Relaxed structures from a DFT study of interstitial Ti in HfO2 (P21/c)

They can include metastable forms and reference structures, such as a clean host or a free molecule. Learned potentials proposed many of the starting structures, and made any amorphous part.

A periodic cell (Hf24O48Ti, charge +2, net moment 2 μB), relaxed in DD-RSH-CAM:
73
Lattice="5.9776 -5.1817 -5.2301 5.9776 5.1817 -5.2301 3.3847 0 10.4407" pbc="T T T"
O 8.488 0.933 -7.046
Hf 10.158 -0.186 -6.733
Hf 7.31 -2.774 -6.309
Hf 7.317 2.415 -6.305
O 8.991 -1.665 -5.974
O 10.868 1.302 -5.33
O 6.228 -1.249 -5.14
O 11.339 -1.202 -5.101
O 6.182 3.933 -5.081
O 8.089 1.704 -4.457
O 8.029 -3.439 -4.359
Hf 9.806 -2.252 -4.122
Hf 9.812 2.682 -4.115
Hf 6.931 0.218 -3.758
Hf 12.05 0.214 -3.685
Hf 6.72 -4.988 -3.619
O 8.625 -0.828 -3.392
O 5.368 1.32 -2.797
O 5.257 -3.842 -2.7
O 10.458 1.272 -2.711
O 5.875 -1.391 -2.569
O 10.899 -1.4 -2.477
O 5.743 3.849 -2.471
O 7.591 -4.329 -1.798
Hf 4.391 -0.221 -1.776
O 7.619 0.881 -1.825
O 12.765 0.879 -1.817
O 2.579 0.844 -1.666
Hf 9.33 -0.202 -1.498
Hf 14.459 -0.211 -1.518
Hf 6.485 -2.824 -1.081
Hf 6.473 2.396 -1.092
O 8.15 -1.701 -0.773
O 8.162 3.477 -0.778
O 3.014 -1.588 -0.717
O 4.856 1.341 -0.212
O 9.994 1.272 -0.114
O 10.465 -1.249 0.127
O 5.244 -1.15 0.117
Ti 3.259 0.195 0.425
O 7.196 -3.451 0.806
O 7.178 1.733 0.787
O 12.311 1.71 0.773
Hf 8.922 -2.369 1.096
Hf 8.915 2.801 1.092
Hf 6.081 0.219 1.524
Hf 11.126 0.231 1.528
O 7.739 -0.873 1.823
O 12.828 -0.869 1.836
O 7.749 4.299 1.843
O 2.52 -0.952 1.855
O 4.294 1.178 2.268
O 9.617 -3.845 2.506
O 9.554 1.344 2.491
O 4.882 -1.379 2.73
O 10.033 -1.323 2.73
O 10.053 3.867 2.737
O 6.693 0.881 3.405
Hf 3.362 -0.229 3.729
Hf 8.476 -0.194 3.699
Hf 5.594 -2.811 4.14
Hf 5.608 2.405 4.197
O 7.3 -1.711 4.406
O 7.285 3.475 4.457
O 9.138 -3.916 5.119
O 4.026 1.264 5.083
O 9.146 1.278 5.082
O 4.491 -1.242 5.359
O 6.314 1.716 6.074
Hf 8.05 -2.41 6.245
Hf 8.023 2.813 6.314
Hf 5.134 0.193 6.763
O 6.871 -0.894 6.99

A periodic cell (Hf24O48Ti, net moment 2 μB), relaxed in DD-RSH-CAM:
73
Lattice="5.9776 -5.1817 -5.2301 5.9776 5.1817 -5.2301 3.3847 0 10.4407" pbc="T T T"
O 8.431 0.845 -7.045
Hf 10.17 -0.215 -6.767
Hf 7.328 -2.831 -6.357
Hf 7.309 2.398 -6.353
O 9.049 -1.771 -6.088
O 10.735 1.212 -5.264
O 11.417 -1.22 -5.189
O 6.173 3.91 -5.169
O 6.376 -1.356 -4.998
O 8.176 -3.606 -4.542
O 7.987 1.826 -4.445
Hf 9.882 -2.401 -4.259
Hf 9.715 2.831 -4.117
Hf 11.961 0.199 -3.693
Hf 6.867 0.31 -3.732
O 8.694 -0.698 -3.554
Ti 7.615 -2.358 -3.022
O 5.297 1.379 -2.763
O 5.159 -3.89 -2.659
O 10.428 1.371 -2.706
O 5.825 -1.294 -2.485
O 10.933 -1.31 -2.53
O 5.771 3.862 -2.549
O 7.617 -4.176 -1.921
O 2.52 0.868 -1.883
O 7.633 0.91 -1.858
O 12.741 0.891 -1.841
Hf 4.221 -0.211 -1.568
Hf 9.346 -0.176 -1.571
Hf 14.439 -0.215 -1.578
Hf 6.463 2.417 -1.136
Hf 6.266 -2.814 -0.942
O 8.096 -1.723 -0.949
O 3.047 -1.715 -0.822
O 8.171 3.514 -0.831
O 4.951 1.247 -0.181
O 10.004 1.269 -0.15
O 10.426 -1.256 0.065
O 5.298 -1.249 0.142
O 7.177 -3.481 0.796
O 7.205 1.738 0.752
O 12.304 1.712 0.767
Hf 8.901 -2.399 1.022
Hf 8.905 2.825 1.044
Hf 0.826 0.206 1.508
Hf 6.046 0.222 1.482
Hf 11.116 0.221 1.49
O 2.572 -0.861 1.824
O 7.743 -0.884 1.75
O 12.805 -0.89 1.776
O 7.723 4.31 1.789
O 9.577 -3.843 2.432
O 4.533 1.318 2.445
O 9.553 1.346 2.446
O 4.914 -1.307 2.725
O 10.025 -1.345 2.702
O 10.039 3.86 2.679
O 6.796 0.883 3.358
Hf 3.349 -0.175 3.645
Hf 8.47 -0.209 3.639
Hf 5.604 -2.782 4.128
Hf 5.58 2.378 4.083
O 7.361 -1.712 4.417
O 7.272 3.473 4.384
O 9.127 -3.94 5.061
O 9.127 1.215 5.059
O 4 1.276 5.053
O 4.501 -1.244 5.306
O 6.314 1.709 5.955
Hf 8.08 -2.419 6.308
Hf 8.005 2.821 6.266
Hf 5.173 0.2 6.702
O 6.893 -0.882 7.004

A periodic cell (Hf24O48Ti, charge +3, net moment 1 μB), relaxed in DD-RSH-CAM:
73
Lattice="5.9776 -5.1817 -5.2301 5.9776 5.1817 -5.2301 3.3847 0 10.4407" pbc="T T T"
Hf 10.494 -0.271 -6.99
O 8.435 0.798 -6.935
Hf 7.299 -2.797 -6.352
O 9.081 -1.65 -6.054
O 10.59 1.093 -5.298
O 11.392 -1.304 -5.173
Ti 8.675 0.072 -5.208
O 6.22 3.966 -5.168
O 6.374 -1.143 -5.134
O 8.106 -3.419 -4.456
O 7.998 1.703 -4.39
Hf 9.874 -2.501 -4.138
Hf 9.79 2.829 -4.1
Hf 11.988 0.179 -3.693
O 8.634 -0.812 -3.53
Hf 6.618 0.239 -3.528
O 5.359 -3.853 -2.75
O 10.409 1.332 -2.712
O 5.207 1.372 -2.655
O 5.921 3.784 -2.607
O 10.873 -1.353 -2.532
O 5.747 -1.33 -2.487
O 7.598 -4.345 -1.828
O 7.589 0.819 -1.809
O 2.472 0.868 -1.796
O 12.716 0.881 -1.832
Hf 14.431 -0.168 -1.564
Hf 4.137 -0.236 -1.482
Hf 9.365 -0.189 -1.526
Hf 6.489 -2.786 -1.091
Hf 6.489 2.357 -1.041
O 8.166 -1.742 -0.873
O 3.006 -1.755 -0.782
O 8.197 3.425 -0.821
O 4.89 1.214 -0.077
O 10.018 1.246 -0.113
O 5.333 -1.32 0.113
O 10.446 -1.254 0.092
O 7.099 -3.457 0.756
O 7.205 1.698 0.805
O 12.307 1.728 0.839
Hf 8.896 -2.4 1.06
Hf 8.906 2.811 1.074
Hf 0.997 0.241 1.459
Hf 6.047 0.168 1.541
Hf 11.103 0.19 1.501
O 7.751 -0.892 1.803
O 2.668 -0.839 1.783
O 12.884 -0.843 1.776
O 7.725 4.322 1.794
O 9.549 -3.833 2.472
O 4.473 1.302 2.515
O 9.594 1.351 2.5
O 4.938 -1.344 2.734
O 10.055 -1.33 2.691
O 10.021 3.88 2.689
O 6.772 0.86 3.405
Hf 3.363 -0.216 3.714
Hf 8.486 -0.193 3.677
Hf 5.59 -2.789 4.148
Hf 5.587 2.366 4.127
Hf 10.603 2.495 4.103
O 7.358 -1.728 4.434
O 7.292 3.475 4.39
O 9.165 -3.869 5.087
O 4.004 1.257 5.102
O 9.093 1.297 5.134
O 4.504 -1.258 5.333
O 6.302 1.744 6.011
Hf 8.017 2.8 6.228
Hf 8.014 -2.38 6.28
Hf 5.147 0.218 6.724
O 6.881 -0.844 7.032

A periodic cell (Hf24O48Ti, charge +3, atomic moments summing to 0.9 μB), relaxed in r2SCAN:
73
Lattice="5.9776 -5.1817 -5.2301 5.9776 5.1817 -5.2301 3.3847 0 10.4407" pbc="T T T"
Hf 10.496 -0.278 -6.991
O 8.423 0.801 -6.945
Hf 7.293 -2.802 -6.35
O 9.086 -1.671 -6.067
O 10.594 1.102 -5.298
O 11.405 -1.3 -5.169
Ti 8.676 0.071 -5.207
O 6.23 3.968 -5.167
O 6.38 -1.146 -5.136
O 8.098 -3.409 -4.437
O 7.993 1.722 -4.377
Hf 9.878 -2.503 -4.135
Hf 9.796 2.835 -4.102
Hf 11.988 0.184 -3.688
O 8.64 -0.822 -3.519
Hf 6.616 0.245 -3.53
O 5.347 -3.847 -2.746
O 10.397 1.336 -2.711
O 5.195 1.376 -2.657
O 5.935 3.778 -2.605
O 10.887 -1.354 -2.531
O 5.757 -1.334 -2.491
O 7.592 -4.357 -1.81
O 7.591 0.808 -1.798
O 2.465 0.857 -1.78
O 12.71 0.87 -1.814
Hf 14.433 -0.172 -1.56
Hf 4.143 -0.238 -1.488
Hf 9.372 -0.193 -1.519
Hf 6.492 -2.785 -1.092
Hf 6.486 2.351 -1.05
O 8.175 -1.752 -0.884
O 3.014 -1.768 -0.803
O 8.203 3.414 -0.835
O 4.88 1.212 -0.079
O 10.006 1.246 -0.112
O 5.343 -1.315 0.109
O 10.458 -1.254 0.09
O 7.096 -3.447 0.77
O 7.198 1.71 0.816
O 12.297 1.739 0.851
Hf 8.9 -2.397 1.061
Hf 8.908 2.815 1.072
Hf 0.991 0.243 1.464
Hf 6.045 0.171 1.537
Hf 11.096 0.193 1.493
O 7.757 -0.881 1.787
O 2.674 -0.828 1.769
O 12.883 -0.83 1.761
O 7.733 4.332 1.781
O 9.536 -3.832 2.475
O 4.465 1.301 2.518
O 9.58 1.353 2.498
O 4.952 -1.346 2.732
O 10.068 -1.334 2.688
O 10.029 3.881 2.686
O 6.764 0.849 3.418
Hf 3.367 -0.222 3.713
Hf 8.488 -0.197 3.673
Hf 5.587 -2.791 4.147
Hf 5.585 2.362 4.129
Hf 10.596 2.496 4.1
O 7.364 -1.738 4.42
O 7.299 3.463 4.378
O 9.154 -3.872 5.092
O 3.993 1.253 5.103
O 9.079 1.296 5.13
O 4.516 -1.254 5.332
O 6.295 1.755 6.026
Hf 8.019 2.805 6.236
Hf 8.011 -2.381 6.283
Hf 5.144 0.224 6.726
O 6.886 -0.832 7.015
